Relaxed structures: RuNi3

Films of RuNi3 were cut with (001) or (100) faces. Each has the bulk's composition, and bare surfaces. Indices refer to the conventional cell of the ordered crystal (Pmmn). On the hexagonal axes of the simpler crystal in which Ni and Ru aren't told apart, (001) is of the type {10-10} and (100) is of the type {0001}. The in-plane lattice was held at the bulk's, and all atoms relaxed.

The (001) surface of RuNi3 (Pmmn), 8.6 Å film, relaxed in PBEsol (VASP):
16
Lattice="4.1027 0 0 0 5.0129 0 0 0 20.2372" pbc="T T F"
Ru 2.051 0 6.643
Ni 2.051 2.506 6.669
Ni 0 1.254 7.182
Ni 0 3.759 7.182
Ni 2.051 1.251 8.715
Ni 2.051 3.762 8.715
Ni 0 0 9.399
Ru 0 2.506 9.371
Ni 2.051 2.506 10.839
Ru 2.051 0 10.866
Ni 0 1.255 11.522
Ni 0 3.758 11.522
Ni 2.051 1.252 13.055
Ni 2.051 3.761 13.055
Ni 0 0 13.568
Ru 0 2.506 13.594
